Relaxed structures: NbReSSe3

In NbReSSe3, every Nb atom was replaced by Ti, Sn or W. Each began in the structure of NbReSSe3, and the atoms and the lattice relaxed within its symmetry.

SnReSSe3 (P3m1), unstable to distortion according to a learned potential, relaxed in PBE+D3(BJ) (VASP):
{"group": "P3m1", "cell": {"a": 3.519, "c": 12.065}, "sites": [["Re", "1c", "2/3", "1/3", 0.7432], ["S", "1b", "1/3", "2/3", 0.6316], ["Se", "1b", "1/3", "2/3", 0.8718], ["Se", "1c", "2/3", "1/3", 0.1026], ["Se", "1c", "2/3", "1/3", 0.3991], ["Sn", "1b", "1/3", "2/3", 0.2517]]}

TiReSSe3 (P3m1), held on the lattice of NbReSSe3, spin-polarized, relaxed in PBE+D3(BJ) (VASP):
{"group": "P3m1", "cell": {"a": 3.348, "c": 12.122}, "sites": [["Re", "1c", "2/3", "1/3", 0.7441], ["S", "1b", "1/3", "2/3", 0.6274], ["Se", "1b", "1/3", "2/3", 0.8786], ["Se", "1c", "2/3", "1/3", 0.1145], ["Se", "1c", "2/3", "1/3", 0.3849], ["Ti", "1b", "1/3", "2/3", 0.2505]]}
